Relaxed structures: KBH4

Films of KBH4 were cut with (001) or (110) faces. Each has the bulk's composition, and bare surfaces. Indices refer to the conventional cell of the ordered crystal (F-43m). The in-plane lattice was held at the bulk's, and all atoms relaxed.

KBH4 (F-43m), relaxed in LDA (Quantum ESPRESSO):
{"group": "F-43m", "cell": {"a": 6.357}, "sites": [["B", "4b", 0, 0, 0.5], ["H", "16e", 0.1119, 0.1119, 0.6119], ["K", "4a", 0, 0, 0]]}

The (001) surface of KBH4 (F-43m), 10.0 Å film, relaxed in PBE (GPAW):
18
Lattice="4.7091 0 0 0 4.7091 0 0 0 21.0792" pbc="T T F"
H 0 1.001 6.437
H 0 3.708 6.437
B 0 0 7.152
K 2.355 2.355 7.217
H 1.001 0 7.873
H 3.708 0 7.873
H 2.355 1.351 9.83
H 2.355 3.358 9.83
K 0 0 10.54
B 2.355 2.355 10.54
H 1.351 2.355 11.249
H 3.358 2.355 11.249
H 0 1.001 13.207
H 0 3.708 13.207
B 0 0 13.927
K 2.355 2.355 13.862
H 1.001 0 14.642
H 3.708 0 14.642

The (001) surface of KBH4 (F-43m), 10.0 Å film, relaxed in LDA (Quantum ESPRESSO):
18
Lattice="4.4953 0 0 0 4.4953 0 0 0 21.0792" pbc="T T F"
H 0 1.002 6.629
H 0 3.493 6.629
B 0 0 7.344
K 2.248 2.248 7.381
H 1.004 0 8.063
H 3.492 0 8.063
H 2.248 1.241 9.829
H 2.248 3.254 9.829
K 0 0 10.54
B 2.248 2.248 10.54
H 1.241 2.248 11.25
H 3.254 2.248 11.25
H 0 1.004 13.016
H 0 3.492 13.016
B 0 0 13.735
K 2.248 2.248 13.698
H 1.002 0 14.45
H 3.493 0 14.45

The (110) surface of KBH4 (F-43m), 9.4 Å film, relaxed in PBE (GPAW) (doubtful):
24
Lattice="6.6596 0 0 0 4.7091 0 0 0 22.0712" pbc="T T F"
H 5.844 2.355 6.545
H 0.692 1.342 7.395
H 0.692 3.367 7.395
B 6.654 2.355 7.472
K 3.318 2.355 7.637
H 6.052 2.355 8.555
H 2.712 0 8.769
K 0.005 0 9.719
B 3.342 0 9.83
H 4.048 1.003 9.889
H 4.048 3.706 9.889
H 2.552 0 10.769
H 5.882 2.355 11.303
H 0.719 1.351 12.183
B 0.012 2.355 12.241
H 0.719 3.358 12.183
K 3.335 2.355 12.353
H 6.042 2.355 13.302
H 2.722 0 13.517
K 6.648 0 14.434
B 3.324 0 14.599
H 4.021 1.012 14.676
H 4.021 3.697 14.676
H 2.514 0 15.527

The (110) surface of KBH4 (F-43m), 9.4 Å film, relaxed in LDA (Quantum ESPRESSO):
24
Lattice="6.3573 0 0 0 4.4953 0 0 0 22.0712" pbc="T T F"
H 5.574 2.248 6.706
H 0.689 1.232 7.611
H 0.689 3.263 7.611
B 6.347 2.248 7.664
K 3.166 2.248 7.786
H 5.707 2.248 8.724
H 2.525 0 8.88
K 0.011 0 9.829
B 3.194 0 9.918
H 3.904 1.004 9.953
H 3.904 3.491 9.953
H 2.433 0 10.884
H 5.612 2.248 11.187
H 0.726 1.243 12.118
H 0.726 3.252 12.118
B 0.015 2.248 12.153
K 3.189 2.248 12.242
H 5.704 2.248 13.191
H 2.528 0 13.347
K 6.345 0 14.285
B 3.169 0 14.407
H 3.867 1.015 14.46
H 3.867 3.48 14.46
H 2.396 0 15.365
